Relaxed structures: GeS2

The crystal structure of GeS2 was changed from P42/nmc to octahedral (1T), Fdd2 or pyrite. The composition was held, and the atoms and the lattice relaxed within each structure's symmetry.

GeS2 (P-3m1), relaxed in PBE+D3(BJ) (VASP):
{"group": "P-3m1", "cell": {"a": 3.413, "c": 5.739}, "sites": [["Ge", "1a", 0, 0, 0], ["S", "2d", "1/3", "2/3", 0.2429]]}

GeS2 (Fdd2), relaxed in PBE+D3(BJ) (VASP):
{"group": "Fdd2", "cell": {"a": 11.775, "b": 22.503, "c": 6.815}, "sites": [["Ge", "8a", 0, 0, 0.0062], ["Ge", "16b", 0.1236, 0.1384, 0.9876], ["S", "16b", 0.048, 0.075, 0.2068], ["S", "16b", 0.0575, 0.1284, 0.682], ["S", "16b", 0.0889, 0.2304, 0.0925]]}
